Relaxed structures: Co5WSi4

In Co5WSi4, a fraction x of the W atoms was replaced by Mo. Every composition used one cell of 20 atoms with 2 of these sites, and the atoms and the lattice relaxed.

Co5WSi4 (P4/mmm), spin-polarized, relaxed in PBEsol:
{"group": "P4/mmm", "cell": {"a": 2.688, "c": 15.005}, "sites": [["Co", "1d", 0.5, 0.5, 0.5], ["Co", "2h", 0.5, 0.5, 0.124], ["Co", "2h", 0.5, 0.5, 0.307], ["Si", "2g", 0, 0, 0.2115], ["Si", "2g", 0, 0, 0.4035], ["W", "1a", 0, 0, 0]]}

Co10MoWSi8 (I4/mmm), spin-polarized, relaxed in r2SCAN (doubtful):
{"group": "I4/mmm", "cell": {"a": 3.867, "c": 29.242}, "sites": [["Co", "4d", 0, 0.5, 0.25], ["Co", "8g", 0, 0.5, 0.0634], ["Co", "8g", 0, 0.5, 0.156], ["Mo", "2a", 0, 0, 0], ["Si", "4e", 0, 0, 0.1056], ["Si", "4e", 0, 0, 0.202], ["Si", "4e", 0, 0, 0.298], ["Si", "4e", 0, 0, 0.3941], ["W", "2b", 0, 0, 0.5]]}
